Cubic RbCaIrH6 from first principles

RbCaIrH6 was modelled from NaCaIrH6 (F-43m) by replacing Na by Rb.

How was it computed?
We optimised the atoms and lattice with plane-wave r2SCAN in our DFT code, keeping the symmetry. For comparison we relaxed it with the hybrid HSE06 (VASP), PBEsol (VASP) and r2SCAN+SOC (VASP).

Computing times, on virtual CPUs of a shared AMD EPYC server
Method | k-points | One run
r2SCAN (our DFT code) | 6×6×6 | 28 s on 1 CPU
PBEsol (VASP) | 6×6×6 | not given
r2SCAN+SOC (VASP) | 6×6×6 | not given
DSH (VASP) | 3×3×3 | not given
HSE06 (VASP) | 3×3×3 | not given
RPA@r2SCAN (VASP) | n/a | not given
One run is the wall time to compute the 9-atom cell from scratch, at fixed geometry with those k-points, plus any analysis of its bands, orbitals and charges, which differs between methods. One run of DSH (VASP) leaves out the run for its permittivity. Semilocal runs correct the energies, forces and stresses of HSE06 (VASP) for a coarse k-mesh, and a single run's time leaves them out. The RPA's time for a cell covers about twenty starts of its program, on the primitive cell and several k-meshes, which count as one run.

The HSE06 k-mesh is coarse, which can put its gap about 0.05 eV off.

What does the calculation predict?
Property | r2SCAN | HSE06 | PBEsol | r2SCAN+SOC
Band gap (eV) | 3.45 | 4.42 | 2.97 | 3.11
Formation energy (eV/atom) | −0.540 | −0.529 | −0.490 | n/a
Volume per atom (Å³) | 12.85 | 12.90 | 12.52 | 12.87
Mean static permittivity | 12.8 | n/a | 13.0 | n/a
Bulk modulus (GPa) | n/a | 37 | 38 | n/a
Harmonic-mean electron mass (m_e) | 0.669 | 0.648 | 0.659 | n/a

In r2SCAN the gap is nearly direct; the valence edge is mainly Ir d; the conduction edge is mainly H s and Ir d. The hybrid DSH in the program VASP disagrees on the band gap, giving 6.03 eV. N12 in the program VASP disagrees on the formation energy, giving −0.303 eV/atom.

What is known of its stability?
At 0 K, r2SCAN finds no imaginary vibration at the zone centre, though N12 in the program VASP finds almost no stiffness against one strain. The RPA's numerical error is about 5 meV per atom in a crystal with a clear gap and 15 in one without, or at times three times that, so it doesn't resolve smaller differences. In RPA@r2SCAN (VASP), at the r2SCAN geometry, this crystal's formation energy from the elements is −0.455 eV/atom.

Where are the atoms?
The crystal is cubic (F-43m). Its primitive cell in fractional coordinates:
a, b, c = 5.468, 5.468, 5.468 Å; α, β, γ = 60°, 60°, 60°
H 0.9666 0.5334 0.5334
H 0.9666 0.9666 0.5334
H 0.5334 0.9666 0.9666
H 0.5334 0.5334 0.9666
H 0.5334 0.9666 0.5334
H 0.9666 0.5334 0.9666
Rb 0 0 0
Ca 0.5 0.5 0.5
Ir 0.75 0.75 0.75